Computed properties of BeCd4Te5 (I-4)

The starting structure is a calculated one, made by putting other elements into a structure from the Materials Project or the Crystallography Open Database and relaxing it with the learned potential PET-OMat.

Method
We optimised the atoms and lattice with plane-wave PBEsol in VASP, keeping the symmetry. We then ran the hybrid HSE06 (VASP) on the result. For comparison we relaxed it with the machine-learned potential PET-MAD-S 1.6 and r2SCAN (VASP).

Computing times, on virtual CPUs of a shared Intel Xeon server
Method | k-points | One run
PBEsol (VASP) | 5×5×5 | 3.2 min on 1 CPU
r2SCAN (VASP) | 5×5×5 | 2.8 min on 8 CPUs
v2-sregTM (VASP) | 5×5×5 | 5.6 min on 2 CPUs
HSE06 (VASP) | 3×3×3 | 3 min on 16 CPUs
DD-PBE0 (VASP) | 3×3×3 | 2.1 min on 16 CPUs
PET-MAD-S 1.6 | n/a | under 1 s on 1 CPU
One run is the wall time to compute the 10-atom cell from scratch, at fixed geometry with those k-points, plus any analysis of its bands, orbitals and charges, which differs between methods. One run of DD-PBE0 (VASP) leaves out the run for its permittivity.

Spin-orbit coupling is left out of the properties listed below, though the crystal holds Te.

Structure
The crystal is tetragonal (I-4). Its primitive cell in fractional coordinates:
a, b, c = 7.712, 7.712, 7.712 Å; α, β, γ = 99.68°, 99.68°, 131.58°
Be 0 0 0
Cd 0.603 0.7921 0.3941
Cd 0.7911 0.397 0.189
Cd 0.3979 0.2089 0.6059
Cd 0.2079 0.6021 0.811
Te 0.75 0.25 0.5
Te 0.3072 0.037 0.9046
Te 0.5974 0.6928 0.7298
Te 0.1324 0.4026 0.0954
Te 0.963 0.8676 0.2702

Be has 4 Te at 2.45 Å; Cd has 4 Te at 2.80 to 2.82 Å.

Stability
At 0 K, PBEsol finds no imaginary vibration at the zone centre.

Properties
Property | PBEsol | HSE06 | PET-MAD-S 1.6 | r2SCAN
Band gap (eV) | 1.08 | 2.03 | n/a | 1.57
Formation energy (eV/atom) | −0.361 | n/a | −0.559 | −0.531
Volume per atom (Å³) | 31.29 | n/a | 32.11 | 32.25
Bulk modulus (GPa) | 45 | n/a | 41 | 44
Harmonic-mean electron mass (m_e) | 0.087 | n/a | n/a | n/a
Harmonic-mean hole mass (m_e) | 0.20 | n/a | n/a | n/a
Shear modulus (GPa) | 17 | n/a | 16 | 18

In PBEsol the gap is direct; the valence edge is mainly Te p; the conduction edge is mainly Cd s and Te s.